Relaxed structures: Bi2ScAlO6

In Bi2ScAlO6, every Sc atom was replaced by Ti, Y or Lu. Each began in the structure of Bi2ScAlO6, and the atoms and the lattice relaxed within its symmetry.

Bi2LuAlO6 (P4/mmm), unstable to distortion according to a learned potential, relaxed in PBE (VASP):
{"group": "P4/mmm", "cell": {"a": 4.086, "c": 7.847}, "sites": [["Al", "1b", 0, 0, 0.5], ["Bi", "2h", 0.5, 0.5, 0.2643], ["Lu", "1a", 0, 0, 0], ["O", "2e", 0, 0.5, 0.5], ["O", "2f", 0, 0.5, 0], ["O", "2g", 0, 0, 0.2729]]}
